Relaxed structures: CoPtCu

In CoPtCu, every Co atom was replaced by Mn, Ni, Ag or Ir. Each began in the structure of CoPtCu, and the atoms and the lattice relaxed within its symmetry.

IrPtCu (P3m1), held on the lattice of CoPtCu, relaxed in PBEsol (VASP):
{"group": "P3m1", "cell": {"a": 2.636, "c": 6.276}, "sites": [["Cu", "1b", "1/3", "2/3", 0.6679], ["Ir", "1a", 0, 0, 0.9885], ["Pt", "1c", "2/3", "1/3", 0.3436]]}
